Crystal record: CuNb2Se6 (C2/m)

The starting structure is a calculated one from the Alexandria database (agm002208903).

How was it computed?
The geometry is from r2SCAN+rVV10 (VASP, 500 eV cutoff) under symmetry constraints. Values from rev-vdW-DF2 (VASP) follow a separate relaxation.

Computing times, on virtual CPUs of a shared Intel Xeon server
Method | k-points | One run
r2SCAN+rVV10 (VASP) | 9×9×9 | not given
rev-vdW-DF2 (VASP) | 9×9×9 | not given
PBEsol+DMFT (w2dynamics) | 10×10×10 | 16 min on 16 CPUs
One run is the wall time to compute the 9-atom cell from scratch, at fixed geometry with those k-points, plus any analysis of its bands, orbitals and charges, which differs between methods. DMFT's k-points and times are for primitive cells, which can have fewer atoms, and one run covers its bands and all the iterations of its loop.

The density of states is a broadened average over interpolated bands, and can be 20% or more from the value at the Fermi level itself.

Where are the atoms?
The crystal is monoclinic (C2/m). Its primitive cell in JSON:
{"lattice_angstrom": [[0.0, -3.3911, 0.0], [-6.3299, 1.6955, -0.3043], [-0.9004, 1.6955, -9.3289]], "species": ["Cu", "Se", "Se", "Se", "Se", "Se", "Se", "Nb", "Nb"], "fractional": [[0.0, 0.0, 0.0], [0.9945, 0.2184, 0.7705], [0.0055, 0.7816, 0.2295], [0.7848, 0.6946, 0.875], [0.2152, 0.3054, 0.125], [0.6567, 0.7785, 0.5349], [0.3433, 0.2215, 0.4651], [0.6804, 0.0728, 0.288], [0.3196, 0.9272, 0.712]]}

What does the calculation predict?
Method | Formation energy (eV/atom) | Volume per atom (Å³) | Density of states at E_F (states/eV per atom)
r2SCAN+rVV10 | −0.702 | 22.15 | 0.38
rev-vdW-DF2 | −0.611 | 21.91 | 0.37

It has no band gap in r2SCAN+rVV10, and the states at the Fermi level are mainly Se p and Nb d. Dynamical mean-field theory (PBEsol+DMFT in w2dynamics; U = 3 eV and J = 0.48 eV on Nb d; a static U of 3 eV on Se p) describes the paramagnet at 600 K. Such results depend on U and J, and some true Mott insulators stay metals. The paramagnet is a Fermi liquid. It has a mass enhancement of 1.0 and no large unscreened d moment.